Relaxed structures from a DFT study of interstitial Mo in GeO2 (P3121)

They can include metastable forms and reference structures, such as a clean host or a free molecule. Learned potentials proposed many of the starting structures, and made any amorphous part.

A periodic cell (Ge24MoO48, charge +2), relaxed in r2SCAN:
73
Lattice="-4.9875 -8.6387 0 -9.9751 0 0 0 0 -11.3487" pbc="T T T"
O -10.006 -5.115 -11.33
Ge -4.155 -6.356 -11.135
O -1.832 -0.254 -10.872
O -6.603 -0.431 -10.758
Mo -11.477 -4.539 -10.369
O -3.181 -3.916 -10.417
O -6.078 -3.28 -10.139
O -10.781 -2.884 -10.143
O -14.025 -7.698 -9.985
O -8.87 -7.276 -9.934
Ge -7.896 -4.471 -9.596
Ge -4.85 -4.512 -9.606
Ge -7.77 -0.146 -9.463
Ge -2.866 -0.008 -9.437
O -8.55 -1.644 -9.009
O -3.818 -1.406 -8.978
O -6.329 -5.506 -8.902
O -11.365 -5.433 -8.862
O -11.842 -8.165 -8.086
O -6.827 -8.234 -8.071
O -8.678 -4.152 -7.973
O -4.271 -4.013 -7.994
Ge -11.201 -6.674 -7.478
Ge -6.211 -6.683 -7.532
Ge -3.639 -2.425 -7.521
Ge -8.442 -2.495 -7.442
O -9.516 -6.891 -7.1
O -4.505 -6.818 -7.15
O -1.934 -2.661 -7.131
O -6.749 -2.405 -6.986
O -9.421 -1.754 -6.198
O -7.016 -6.021 -6.124
O -12.029 -5.91 -6.146
O -4.319 -1.619 -6.099
Ge -8.694 -6.258 -5.652
Ge -3.751 -6.14 -5.7
Ge -11.097 -2 -5.707
Ge -5.99 -1.776 -5.538
O -1.707 -0.398 -5.242
O -9.39 -4.741 -5.117
O -4.309 -4.573 -5.147
O -6.63 -0.188 -5.083
O -13.942 -7.269 -4.36
O -8.859 -7.392 -4.311
O -11.345 -2.99 -4.256
O -6.269 -2.845 -4.157
Ge -12.875 -8.57 -3.865
Ge -2.803 -0.09 -3.902
Ge -10.336 -4.316 -3.687
Ge -5.295 -4.244 -3.716
O -8.79 -1.401 -3.51
O -6.399 -5.572 -3.358
O -3.77 -1.456 -3.352
O -11.45 -5.543 -3.054
O -6.861 -8.312 -2.444
O -9.252 -3.893 -2.357
O -12.224 -8.202 -2.261
O -4.295 -3.985 -2.263
Ge -6.311 -6.701 -2.022
Ge -8.556 -2.31 -2.022
Ge -3.564 -2.42 -1.897
Ge -11.428 -6.736 -1.763
O -9.811 -7.365 -1.404
O -4.694 -6.913 -1.365
O -6.945 -2.634 -1.39
O -1.909 -2.702 -1.277
O -7.269 -6.043 -0.67
O -9.361 -1.405 -0.706
O -4.378 -1.669 -0.521
O -12.323 -6.039 -0.279
Ge -8.883 -6.518 -0.186
Ge -1.009 -1.656 -0.145
Ge -6.036 -1.963 -0.041

A periodic cell (Ge24MoO48, atomic moments summing to 1.8 μB), relaxed in r2SCAN:
73
Lattice="-4.9875 -8.6387 0 -9.9751 0 0 0 0 -11.3487" pbc="T T T"
Ge -0.928 -1.603 -11.313
Ge -4.132 -6.446 -11.072
O -1.872 -0.174 -10.925
O -6.57 -0.451 -10.728
Mo -11.607 -4.303 -10.644
O -3.453 -3.778 -10.614
O -14.09 -7.921 -10.059
O -6.108 -3.298 -10.133
O -8.914 -7.247 -9.933
O -10.854 -2.698 -9.918
Ge -4.799 -4.497 -9.612
Ge -7.938 -4.441 -9.579
Ge -7.87 -8.596 -9.465
Ge -7.731 -0.167 -9.423
O -11.651 -5.479 -9.049
O -8.416 -1.721 -8.974
O -3.815 -1.357 -8.957
O -6.347 -5.465 -8.883
O -6.823 -8.209 -8.097
O -11.89 -8.139 -8.033
O -4.292 -3.974 -7.964
O -8.688 -4.189 -7.909
Ge -11.245 -6.517 -7.717
Ge -6.23 -6.651 -7.54
Ge -3.603 -2.412 -7.534
Ge -8.418 -2.539 -7.396
O -9.577 -6.871 -7.207
O -4.525 -6.79 -7.156
O -1.915 -2.658 -7.088
O -6.733 -2.503 -6.898
O -11.987 -5.918 -6.211
O -9.403 -1.74 -6.188
O -7.068 -6.094 -6.105
O -4.283 -1.609 -6.095
Ge -8.778 -6.33 -5.734
Ge -3.684 -6.142 -5.74
Ge -11.072 -2.003 -5.673
Ge -5.938 -1.803 -5.509
O -1.674 -0.404 -5.205
O -9.387 -4.798 -5.129
O -4.257 -4.598 -5.114
O -6.606 -0.231 -5.072
O -8.926 -7.487 -4.395
O -13.898 -7.29 -4.41
O -11.294 -3.012 -4.234
O -6.171 -2.843 -4.099
Ge -12.855 -8.591 -3.871
Ge -2.81 -0.102 -3.891
Ge -10.315 -4.373 -3.693
Ge -5.218 -4.262 -3.671
O -8.781 -1.417 -3.509
O -6.352 -5.561 -3.318
O -3.626 -1.553 -3.312
O -11.441 -5.584 -3.069
O -6.904 -8.263 -2.446
O -9.177 -3.924 -2.425
O -12.182 -8.239 -2.285
O -4.222 -4.009 -2.215
Ge -6.33 -6.679 -1.96
Ge -8.557 -2.33 -2.015
Ge -3.493 -2.452 -1.791
Ge -11.432 -6.757 -1.735
O -9.787 -7.329 -1.411
O -6.946 -2.65 -1.378
O -4.727 -6.959 -1.324
O -1.849 -2.733 -1.099
O -9.339 -1.405 -0.714
O -7.295 -6.001 -0.64
O -4.426 -1.561 -0.593
O -12.364 -6.145 -0.316
Ge -8.946 -6.408 -0.161
O -9.988 -4.995 -0.095
Ge -6.03 -1.986 -0.021

A periodic cell (Ge24MoO48, charge -2, atomic moments summing to 1.8 μB), relaxed in r2SCAN:
73
Lattice="-4.9875 -8.6387 0 -9.9751 0 0 0 0 -11.3487" pbc="T T T"
O -10.643 -5.312 -11.212
O -6.823 -0.251 -11.092
Ge -3.966 -6.348 -11.035
O -1.933 -0.361 -10.993
O -4.62 -4.669 -10.925
Mo -11.571 -7 -10.611
O -8.535 -4.412 -10.583
O -9.104 -7.296 -10.263
O -11.226 -2.934 -9.928
O -6.327 -2.662 -9.901
Ge -10.105 -4.317 -9.677
Ge -7.947 -8.501 -9.639
O -4.862 -7.157 -9.536
Ge -5.454 -4.118 -9.476
O -3.871 -1.248 -9.03
Ge -13.182 -8.036 -8.893
O -11.145 -5.711 -8.884
O -8.877 -1.047 -8.775
O -6.549 -5.258 -8.72
O -6.986 -8.123 -8.209
O -4.21 -3.881 -8.215
O -9.396 -3.853 -8.084
Ge -5.941 -6.716 -7.923
O -11.733 -8.221 -7.686
Ge -3.58 -2.334 -7.666
Ge -8.617 -2.356 -7.628
Ge -10.957 -6.678 -7.38
O -4.252 -7.032 -7.191
O -6.941 -2.72 -7.176
O -9.243 -6.825 -7.113
O -1.935 -2.631 -7.126
O -6.62 -6.271 -6.234
O -4.436 -1.751 -6.228
O -11.841 -5.908 -6.05
O -9.359 -1.844 -6.098
Ge -6.108 -2.056 -5.775
Ge -13.515 -6.35 -5.675
Ge -8.288 -6.335 -5.705
Ge -11.036 -2.123 -5.674
O -6.803 -0.536 -5.272
O -4.261 -4.816 -5.223
O -1.662 -0.554 -5.171
O -9.013 -4.849 -5.051
O -8.702 -7.488 -4.43
O -6.297 -3.128 -4.375
O -13.738 -7.437 -4.312
O -11.215 -3.241 -4.33
Ge -5.292 -4.466 -3.832
Ge -7.71 -0.15 -3.821
Ge -2.717 -0.149 -3.824
Ge -10.189 -4.567 -3.742
O -3.766 -1.495 -3.39
O -6.324 -5.796 -3.323
O -8.844 -1.396 -3.301
O -11.363 -5.759 -3.221
O -11.478 -8.492 -2.618
O -6.726 -8.41 -2.412
O -4.309 -4.059 -2.425
O -9.261 -4.028 -2.316
Ge -6.203 -6.816 -1.855
Ge -3.667 -2.497 -1.941
Ge -8.683 -2.426 -1.877
Ge -11.149 -6.899 -1.806
O -9.313 -6.778 -1.696
O -2.014 -2.731 -1.392
O -7.001 -2.648 -1.409
O -4.571 -7.022 -1.251
O -4.484 -1.719 -0.591
O -7.026 -6.1 -0.493
O -9.537 -1.676 -0.534
Ge -8.786 -5.929 -0.198
Ge -6.177 -1.81 -0.088
Ge -1.229 -1.929 -0.019

A periodic cell (Ge24MoO48, charge +6), relaxed in r2SCAN:
73
Lattice="-4.9875 -8.6387 0 -9.9751 0 0 0 0 -11.3487" pbc="T T T"
Ge -8.49 -6.755 -11.335
Ge -3.766 -5.983 -11.325
O -9.652 -5.287 -11.182
Ge -6.31 -1.867 -11.191
O -7.143 -8.47 -10.95
O -4.552 -4.484 -10.902
O -6.841 -0.221 -10.891
O -11.1 -3.206 -10.198
O -13.568 -6.915 -9.864
O -8.883 -7.192 -9.668
O -6.481 -2.869 -9.741
Ge -12.708 -8.394 -9.444
Ge -5.417 -4.225 -9.37
Ge -7.808 -8.53 -9.232
O -3.667 -1.393 -8.991
O -6.305 -5.664 -8.874
O -8.763 -1.065 -8.891
O -11.302 -5.418 -8.545
Ge -10.755 -3.768 -8.52
O -11.619 -8.177 -8.053
O -4.186 -3.998 -8.094
O -9.097 -3.717 -8.054
O -6.551 -8.339 -8.03
Ge -5.905 -6.755 -7.558
Ge -3.614 -2.438 -7.588
Ge -8.323 -2.176 -7.604
Ge -10.908 -6.733 -7.437
O -1.754 -2.705 -7.314
O -4.203 -6.938 -7.099
O -6.693 -2.594 -7.116
O -9.293 -7.184 -6.911
O -4.191 -1.769 -6.075
O -9.242 -1.652 -6.145
O -6.685 -6.274 -6.017
O -11.73 -6.001 -5.871
Ge -10.881 -2.015 -5.739
Ge -5.924 -1.939 -5.67
Ge -8.364 -6.416 -5.625
Ge -13.569 -6.309 -5.585
O -6.661 -0.374 -5.32
O -9.126 -4.892 -5.211
O -4.107 -4.699 -5.128
O -1.655 -0.538 -5.13
Ge -10.779 -4.923 -4.633
O -11.352 -3.275 -4.58
O -6.205 -2.954 -4.255
O -13.686 -7.371 -4.204
O -8.72 -7.494 -4.09
Ge -7.709 -0.16 -3.91
Ge -5.238 -4.344 -3.816
Ge -2.645 -0.284 -3.725
O -6.284 -5.731 -3.412
O -8.833 -1.406 -3.353
O -3.839 -1.399 -3.163
O -10.905 -5.809 -3.13
Ge -10.199 -7.385 -2.761
O -11.478 -8.552 -2.627
O -6.6 -8.363 -2.279
O -4.326 -4.06 -2.311
Ge -6.072 -6.554 -1.895
O -9.868 -3.562 -1.805
Ge -8.741 -2.119 -1.758
Ge -3.888 -2.472 -1.736
O -9.238 -7.603 -1.341
O -4.471 -6.915 -1.291
O -7.206 -2.649 -1.168
O -2.148 -2.409 -1.177
Ge -1.367 -0.844 -0.786
O -12.196 -5.27 -0.707
O -7.1 -5.893 -0.632
O -9.646 -1.137 -0.558
Mo -10.84 -4.166 -0.395
O -4.651 -1.695 -0.395

A periodic cell (Ge24MoO48, charge -1, atomic moments summing to 0.9 μB), relaxed in r2SCAN:
73
Lattice="-4.9875 -8.6387 0 -9.9751 0 0 0 0 -11.3487" pbc="T T T"
O -10.691 -5.371 -11.197
Ge -3.886 -6.375 -11.057
O -1.933 -0.332 -11.005
O -4.515 -4.696 -10.906
O -6.712 -0.284 -10.943
O -8.588 -4.404 -10.641
Mo -11.484 -7.094 -10.511
O -9.113 -7.298 -10.241
O -11.232 -2.899 -9.968
O -6.312 -2.737 -9.924
Ge -10.137 -4.286 -9.708
Ge -7.953 -8.526 -9.642
O -4.868 -7.161 -9.574
Ge -5.392 -4.154 -9.475
O -3.865 -1.277 -9.035
Ge -13.326 -8.001 -8.887
O -11.175 -5.639 -8.888
O -8.896 -1.036 -8.766
O -6.534 -5.269 -8.742
O -6.992 -8.134 -8.212
O -4.188 -3.903 -8.188
O -9.384 -3.847 -8.125
O -11.666 -8.111 -8.012
Ge -6.003 -6.711 -7.885
Ge -3.567 -2.345 -7.653
Ge -8.62 -2.362 -7.627
Ge -10.952 -6.606 -7.398
O -4.273 -7.054 -7.219
O -6.931 -2.678 -7.198
O -9.257 -6.821 -7.094
O -1.923 -2.645 -7.114
O -6.65 -6.263 -6.212
O -4.431 -1.736 -6.232
O -9.354 -1.867 -6.092
O -11.872 -5.988 -6.032
Ge -6.106 -2.029 -5.783
Ge -13.565 -6.361 -5.674
Ge -8.32 -6.336 -5.664
Ge -11.031 -2.141 -5.654
O -6.808 -0.483 -5.319
O -4.294 -4.818 -5.247
O -1.639 -0.561 -5.163
O -9.082 -4.872 -5.014
O -8.697 -7.5 -4.4
O -6.3 -3.096 -4.381
O -13.787 -7.452 -4.322
O -11.246 -3.261 -4.312
Ge -5.3 -4.44 -3.837
Ge -2.686 -0.151 -3.812
Ge -7.728 -0.147 -3.847
Ge -10.23 -4.571 -3.68
O -3.76 -1.479 -3.387
O -6.323 -5.774 -3.317
O -8.826 -1.433 -3.346
O -11.416 -5.735 -3.097
O -11.573 -8.477 -2.564
O -6.688 -8.398 -2.408
O -4.303 -4.053 -2.436
O -9.265 -4.031 -2.279
Ge -3.642 -2.498 -1.956
Ge -6.17 -6.8 -1.857
Ge -8.676 -2.418 -1.888
Ge -11.164 -6.92 -1.737
O -9.34 -6.824 -1.665
O -1.98 -2.708 -1.424
O -6.99 -2.616 -1.421
O -4.526 -7.002 -1.267
O -4.455 -1.727 -0.594
O -9.514 -1.628 -0.553
O -7.017 -6.101 -0.497
Ge -8.776 -5.946 -0.204
Ge -6.134 -1.859 -0.083
Ge -1.212 -1.887 -0.054

A periodic cell (Ge24MoO48, charge +1, atomic moments summing to 0.9 μB), relaxed in r2SCAN:
73
Lattice="-4.9875 -8.6387 0 -9.9751 0 0 0 0 -11.3487" pbc="T T T"
Ge -4.147 -6.439 -11.071
O -1.882 -0.199 -10.916
O -6.579 -0.451 -10.761
Mo -11.552 -4.362 -10.562
O -3.31 -3.845 -10.461
O -6.088 -3.317 -10.162
O -14.092 -7.872 -10.019
O -10.778 -2.736 -9.969
O -8.905 -7.226 -9.946
Ge -7.942 -4.464 -9.568
Ge -4.839 -4.527 -9.603
Ge -7.886 -8.6 -9.463
Ge -7.729 -0.163 -9.449
O -11.422 -5.399 -9.004
O -8.422 -1.707 -8.996
O -3.835 -1.363 -8.967
O -6.355 -5.497 -8.894
O -6.849 -8.219 -8.091
O -11.86 -8.111 -8.085
O -4.303 -3.99 -7.98
O -8.659 -4.178 -7.907
Ge -11.215 -6.533 -7.658
Ge -6.235 -6.672 -7.532
Ge -3.626 -2.416 -7.537
Ge -8.411 -2.517 -7.411
O -9.553 -6.864 -7.174
O -4.524 -6.794 -7.17
O -1.933 -2.672 -7.115
O -6.726 -2.446 -6.925
O -12.011 -5.888 -6.222
O -9.42 -1.746 -6.21
O -7.05 -6.075 -6.102
O -4.284 -1.621 -6.09
Ge -8.751 -6.313 -5.698
Ge -3.71 -6.133 -5.743
Ge -11.087 -2.019 -5.698
Ge -5.945 -1.784 -5.51
O -1.676 -0.414 -5.222
O -9.396 -4.794 -5.105
O -4.273 -4.582 -5.133
O -6.598 -0.202 -5.075
O -8.902 -7.474 -4.369
O -13.908 -7.274 -4.409
O -11.317 -3.011 -4.245
O -6.189 -2.835 -4.11
Ge -12.866 -8.583 -3.888
Ge -2.792 -0.105 -3.898
Ge -10.333 -4.359 -3.677
Ge -5.235 -4.254 -3.688
O -8.772 -1.423 -3.545
O -6.362 -5.562 -3.34
O -3.645 -1.533 -3.309
O -11.465 -5.559 -3.03
O -6.884 -8.275 -2.445
O -9.224 -3.899 -2.386
O -12.233 -8.232 -2.28
O -4.236 -4.016 -2.228
Ge -6.335 -6.676 -1.985
Ge -8.561 -2.306 -2.034
Ge -3.489 -2.466 -1.824
Ge -11.473 -6.761 -1.731
O -9.835 -7.353 -1.396
O -6.957 -2.644 -1.388
O -4.738 -6.922 -1.315
O -1.867 -2.781 -1.08
O -9.365 -1.355 -0.757
O -7.318 -5.989 -0.674
O -4.385 -1.651 -0.543
O -12.367 -6.157 -0.261
Ge -8.944 -6.439 -0.192
O -10.028 -5.023 -0.071
Ge -6.03 -1.99 -0.041
Ge -0.938 -1.609 -0.003

A periodic cell (Ge24MoO48, charge +3, atomic moments summing to 0.9 μB), relaxed in r2SCAN:
73
Lattice="-4.9875 -8.6387 0 -9.9751 0 0 0 0 -11.3487" pbc="T T T"
Ge -1.189 -1.89 -11.302
Mo -10.346 -6.603 -10.988
Ge -7.244 -5.197 -10.904
O -9.858 -4.792 -10.867
O -1.94 -0.346 -10.912
O -6.588 -0.401 -10.697
O -3.788 -4.811 -10.641
O -6.184 -3.366 -10.227
O -14.027 -7.585 -10.017
O -8.964 -7.354 -9.964
O -11.463 -2.799 -9.786
Ge -7.864 -0.12 -9.461
Ge -2.941 -0.079 -9.496
Ge -4.912 -4.333 -9.387
Ge -10.512 -4.178 -9.292
O -6.188 -5.611 -9.08
O -11.234 -5.818 -8.989
O -8.721 -1.587 -9.04
O -3.978 -1.38 -8.917
O -6.915 -8.246 -8.126
O -11.895 -8.331 -8.037
O -9.353 -4.018 -7.986
O -4.205 -3.933 -7.866
Ge -6.229 -6.721 -7.632
Ge -11.264 -6.806 -7.471
Ge -8.62 -2.464 -7.512
Ge -3.667 -2.298 -7.432
O -4.556 -6.857 -7.139
O -6.953 -2.751 -7.047
O -1.975 -2.551 -7.045
O -9.611 -7.053 -6.896
O -7.063 -6.016 -6.234
O -12.076 -5.943 -6.186
O -9.437 -1.634 -6.181
O -4.52 -1.627 -6.057
Ge -8.716 -6.16 -5.685
Ge -3.787 -6.16 -5.702
Ge -6.218 -1.911 -5.668
Ge -1.13 -1.829 -5.681
O -6.984 -0.357 -5.368
O -1.845 -0.257 -5.253
O -9.204 -4.565 -5.175
O -4.361 -4.585 -5.185
O -13.932 -7.263 -4.324
O -6.398 -2.874 -4.194
O -11.303 -2.832 -4.233
O -8.857 -7.247 -4.104
Ge -12.826 -8.568 -3.877
Ge -5.335 -4.203 -3.764
Ge -10.227 -4.141 -3.777
Ge -2.678 -0.003 -3.736
O -11.124 -5.617 -3.387
O -6.299 -5.606 -3.259
O -3.806 -1.208 -3.174
O -8.891 -1.145 -3.184
O -11.456 -8.344 -2.756
Ge -10.293 -7.055 -2.841
O -6.594 -8.258 -2.403
O -4.305 -3.899 -2.357
O -9.217 -3.838 -2.377
Ge -5.677 -6.79 -2.113
Ge -3.579 -2.383 -1.86
Ge -8.661 -2.259 -1.844
O -13.945 -7.055 -1.714
O -1.913 -2.658 -1.373
O -6.994 -2.576 -1.353
O -9.455 -6.993 -1.304
O -5.867 -6.188 -0.389
O -9.467 -1.674 -0.377
O -4.386 -1.707 -0.433
O -11.998 -6.483 -0.208
Ge -3.883 -6.447 -0.021
Ge -6.06 -1.952 -0.007

A periodic cell (Ge24MoO48, charge +5, atomic moments summing to 0.9 μB), relaxed in r2SCAN:
73
Lattice="-4.9875 -8.6387 0 -9.9751 0 0 0 0 -11.3487" pbc="T T T"
Ge -8.653 -6.401 -11.254
Ge -3.754 -6.044 -11.297
Ge -6.228 -1.86 -11.201
O -6.884 -8.561 -10.908
O -4.527 -4.533 -10.88
O -6.793 -0.231 -10.868
O -9.618 -4.968 -10.829
O -11.288 -3.104 -10.249
O -13.645 -7.019 -9.852
O -6.429 -2.865 -9.758
O -8.861 -7.239 -9.723
Ge -7.755 -8.56 -9.35
Ge -12.707 -8.445 -9.434
Ge -5.401 -4.242 -9.365
O -3.705 -1.362 -9.027
O -8.743 -1.136 -8.901
O -6.342 -5.634 -8.835
Ge -10.725 -3.776 -8.702
O -11.364 -5.398 -8.555
O -4.189 -3.996 -8.085
O -6.622 -8.329 -8.018
O -11.657 -8.169 -8.024
O -9.131 -3.757 -8.028
Ge -3.574 -2.428 -7.648
Ge -8.35 -2.223 -7.579
Ge -5.962 -6.762 -7.543
Ge -10.935 -6.704 -7.465
O -1.738 -2.682 -7.381
O -4.26 -6.965 -7.085
O -6.721 -2.65 -7.095
O -9.328 -7.135 -6.904
O -4.173 -1.804 -6.115
O -9.273 -1.645 -6.149
O -6.724 -6.259 -5.993
O -11.768 -6.008 -5.889
Ge -10.934 -1.993 -5.807
Ge -5.891 -1.99 -5.684
Ge -13.588 -6.371 -5.575
Ge -8.409 -6.373 -5.613
O -6.609 -0.422 -5.308
O -9.174 -4.854 -5.186
O -4.123 -4.777 -5.076
O -1.669 -0.511 -5.134
Ge -10.851 -4.885 -4.669
O -11.425 -3.24 -4.635
O -6.174 -2.995 -4.258
O -13.678 -7.462 -4.216
O -8.73 -7.436 -4.063
Ge -7.654 -0.213 -3.896
Ge -5.245 -4.393 -3.769
Ge -2.649 -0.237 -3.724
O -8.732 -1.501 -3.372
O -6.327 -5.731 -3.316
O -11.031 -5.778 -3.18
O -3.882 -1.331 -3.192
Ge -10.226 -7.287 -2.737
O -11.439 -8.525 -2.612
O -6.62 -8.363 -2.252
O -4.282 -4.044 -2.311
Ge -6.141 -6.57 -1.792
O -9.725 -3.702 -1.839
Ge -3.865 -2.434 -1.794
Ge -8.648 -2.27 -1.797
O -2.085 -2.413 -1.367
O -9.28 -7.317 -1.298
O -4.512 -6.93 -1.27
O -7.053 -2.643 -1.22
Ge -1.263 -0.909 -0.806
O -12.152 -5.44 -0.616
O -9.547 -1.247 -0.627
O -7.083 -5.857 -0.499
Mo -10.936 -4.126 -0.481
O -4.559 -1.673 -0.401

A periodic cell (Ge24MoO48, charge +3, atomic moments summing to 0.9 μB), relaxed in r2SCAN:
73
Lattice="-4.9875 -8.6387 0 -9.9751 0 0 0 0 -11.3487" pbc="T T T"
Ge -13.519 -6.57 -11.344
O -4.133 -4.895 -10.934
O -9.288 -4.717 -10.857
O -6.486 -0.451 -10.768
O -1.621 -0.431 -10.634
Ge -10.268 -1.638 -10.443
O -8.681 -7.363 -10.099
O -6.226 -3.119 -10.111
O -13.733 -7.584 -9.939
O -11.174 -3.031 -9.897
Ge -5.186 -4.397 -9.527
Ge -10.298 -4.514 -9.429
Ge -7.6 -0.185 -9.431
Ge -7.74 -8.571 -9.266
O -6.149 -5.784 -9.066
O -11.397 -5.811 -9.015
O -8.929 -1.439 -9.047
O -3.811 -1.278 -8.915
O -4.185 -3.966 -8.148
O -9.282 -4.107 -8.03
O -11.758 -8.421 -7.948
O -6.685 -8.248 -7.918
Ge -11.156 -6.801 -7.548
Ge -6.042 -6.647 -7.521
Ge -8.752 -2.53 -7.494
Ge -3.667 -2.394 -7.536
O -9.426 -6.882 -7.213
O -7.03 -2.555 -7.201
O -4.396 -6.921 -6.995
O -1.995 -2.55 -7.009
O -6.983 -5.801 -6.288
O -9.505 -1.665 -6.182
O -11.865 -6.036 -6.131
O -4.538 -1.749 -6.148
Ge -8.669 -6.076 -5.828
Ge -6.236 -1.927 -5.733
Ge -13.536 -6.218 -5.607
Ge -1.193 -1.858 -5.595
O -4.232 -4.637 -5.172
O -9.261 -4.519 -5.242
O -6.831 -0.37 -5.192
O -1.681 -0.216 -5.154
O -8.924 -7.17 -4.445
O -6.465 -3.049 -4.372
O -13.718 -7.199 -4.153
O -11.306 -2.904 -4.18
Ge -5.532 -4.476 -3.998
Ge -7.716 -8.283 -3.878
Ge -10.208 -4.225 -3.768
Ge -12.748 -8.612 -3.747
O -6.481 -5.948 -3.639
O -11.208 -5.577 -3.232
O -8.866 -1.239 -3.216
O -3.603 -0.943 -2.96
O -11.643 -8.303 -2.395
O -6.852 -7.967 -2.277
O -4.939 -4.601 -2.267
O -9.223 -3.878 -2.327
Ge -5.937 -6.333 -1.961
Ge -10.982 -6.749 -1.937
Ge -8.538 -2.324 -1.87
O -6.82 -2.534 -1.537
O -9.325 -7.064 -1.366
O -1.58 -2.013 -1.373
O -4.515 -7.19 -1.318
Ge -3.444 -3.874 -1.309
Mo -2.754 -0.816 -1.283
O -6.875 -5.744 -0.568
O -4.232 -2.046 -0.573
O -11.91 -6.11 -0.547
O -9.068 -1.565 -0.335
Ge -8.49 -6.172 -0.055
Ge -5.971 -2.001 -0.103

A periodic cell (Ge24MoO48, charge +2), relaxed in r2SCAN:
73
Lattice="-4.9875 -8.6387 0 -9.9751 0 0 0 0 -11.3487" pbc="T T T"
Ge -10.883 -1.959 -11.334
Ge -13.366 -6.538 -11.242
O -12.455 -8.432 -11.071
O -4.182 -4.785 -10.96
O -1.292 -0.372 -10.676
O -8.973 -5.041 -10.502
O -5.778 -2.544 -10.36
O -8.884 -7.871 -10.315
Mo -4.184 -3.139 -10.26
O -11.389 -3.243 -10.164
Ge -6.932 -4.953 -9.787
O -13.916 -7.007 -9.612
Ge -7.484 -8.577 -9.44
Ge -13.022 -8.539 -9.373
Ge -10.299 -4.422 -9.423
O -3.45 -1.5 -9.112
O -6.84 -6.67 -9.016
O -11.325 -5.773 -9.024
O -8.972 -1.309 -8.912
O -4.102 -3.747 -8.436
O -11.77 -8.391 -8.121
O -9.265 -3.923 -8.088
O -1.907 -0.097 -7.724
Ge -11.195 -6.813 -7.589
Ge -8.703 -2.346 -7.5
Ge -3.529 -2.342 -7.502
Ge -6.297 -7.114 -7.312
O -9.503 -6.932 -7.117
O -7.015 -2.613 -7.084
O -4.583 -7.101 -6.98
O -1.955 -2.722 -6.857
O -4.51 -1.564 -6.281
O -12.039 -6.059 -6.248
O -7.055 -6.022 -6.169
O -9.459 -1.633 -6.079
Ge -3.711 -6.263 -5.681
Ge -8.755 -6.172 -5.705
Ge -6.162 -1.878 -5.721
Ge -1.163 -1.787 -5.577
O -4.351 -4.668 -5.303
O -9.341 -4.565 -5.305
O -6.843 -0.338 -5.187
O -1.719 -0.18 -5.085
O -8.909 -7.204 -4.276
O -6.207 -2.886 -4.277
O -13.805 -7.207 -4.192
O -11.304 -2.827 -4.158
Ge -12.831 -8.612 -3.775
Ge -10.194 -4.155 -3.807
Ge -5.133 -4.187 -3.787
Ge -7.765 -8.411 -3.71
O -11.321 -5.46 -3.408
O -3.708 -1.173 -3.159
O -6.185 -5.411 -3.074
O -8.93 -1.197 -3.148
O -9.036 -3.952 -2.491
O -3.91 -3.887 -2.535
O -11.751 -8.133 -2.413
O -6.845 -8.016 -2.258
Ge -3.088 -2.412 -2.075
Ge -11.155 -6.503 -2.031
Ge -8.498 -2.378 -1.879
Ge -5.995 -6.561 -1.77
O -9.452 -6.798 -1.634
O -11.354 -2.436 -1.641
O -6.788 -2.255 -1.547
O -4.385 -7.008 -1.28
Ge -6.021 -0.833 -0.687
O -11.852 -5.85 -0.542
O -6.98 -6.032 -0.316
O -9.155 -2.091 -0.251
O -3.528 -2.112 -0.325
Ge -8.705 -6.557 -0.099
